Relaxed structures: Si

Films of Si with (111) faces were cut to different thicknesses. Hydrogen caps every broken bond. The in-plane lattice was held at the bulk's, and all atoms relaxed.

The (111) surface of Si (Fd-3m), 6.3 Å film, hydrogen-capped, relaxed in LDA (GPAW):
6
Lattice="3.823 0 0 -1.9115 3.3108 0 0 0 19.886" pbc="T T F"
H 0 2.207 6.515
Si 0 2.207 8.022
Si 0 0 8.776
Si 0 0 11.11
Si 1.912 1.104 11.864
H 1.912 1.104 13.371

The (111) surface of Si (Fd-3m), 9.5 Å film, hydrogen-capped, relaxed in LDA (GPAW):
8
Lattice="3.823 0 0 -1.9115 3.3108 0 0 0 23.0429" pbc="T T F"
H 0 2.207 6.533
Si 0 2.207 8.041
Si 0 0 8.794
Si 0 0 11.131
Si 1.912 1.104 11.912
Si 1.912 1.104 14.249
Si 0 2.207 15.002
H 0 2.207 16.51

The (111) surface of Si (Fd-3m), 12.6 Å film, hydrogen-capped, relaxed in LDA (GPAW):
10
Lattice="3.823 0 0 -1.9115 3.3108 0 0 0 26.1997" pbc="T T F"
H 0 2.207 6.551
Si 0 2.207 8.059
Si 0 0 8.813
Si 0 0 11.15
Si 1.912 1.104 11.93
Si 1.912 1.104 14.269
Si 0 2.207 15.049
Si 0 2.207 17.387
Si 0 0 18.141
H 0 0 19.648

The (111) surface of Si (Fd-3m), 15.8 Å film, hydrogen-capped, relaxed in LDA (GPAW):
12
Lattice="3.823 0 0 -1.9115 3.3108 0 0 0 29.3565" pbc="T T F"
H 0 2.207 6.57
Si 0 2.207 8.077
Si 0 0 8.831
Si 0 0 11.169
Si 1.912 1.104 11.949
Si 1.912 1.104 14.289
Si 0 2.207 15.068
Si 0 2.207 17.408
Si 0 0 18.188
Si 0 0 20.525
Si 1.912 1.104 21.279
H 1.912 1.104 22.787
